Relaxed structures: ScS

In ScS, every Sc atom was replaced by Zr, Sn or Pb. Each began in the structure of ScS, and the atoms and the lattice relaxed within its symmetry.

ZrS (Fm-3m), unstable to distortion according to a learned potential, relaxed in PBEsol (GPAW):
{"group": "Fm-3m", "cell": {"a": 5.159}, "sites": [["S", "4a", 0, 0, 0], ["Zr", "4b", 0, 0, 0.5]]}

ZrS (Fm-3m), unstable to distortion according to a learned potential, relaxed in LDA (VASP):
{"group": "Fm-3m", "cell": {"a": 5.142}, "sites": [["S", "4a", 0, 0, 0], ["Zr", "4b", 0, 0, 0.5]]}

SnS (Fm-3m), unstable to distortion according to a learned potential, relaxed in LDA (VASP):
{"group": "Fm-3m", "cell": {"a": 5.701}, "sites": [["S", "4a", 0, 0, 0], ["Sn", "4b", 0, 0, 0.5]]}
